Relaxed structures: CoNi5S8

In CoNi5S8, every S atom was replaced by O or Te. Each began in the structure of CoNi5S8, and the atoms and the lattice relaxed within its symmetry.

CoNi5Te8 (F-43m), relaxed in PBEsol (VASP):
{"group": "F-43m", "cell": {"a": 10.523}, "sites": [["Co", "4c", 0.25, 0.25, 0.25], ["Ni", "4a", 0, 0, 0], ["Ni", "16e", 0.1251, 0.1251, 0.6251], ["Te", "16e", 0.1181, 0.1181, 0.3819], ["Te", "16e", 0.1332, 0.1332, 0.8668]]}
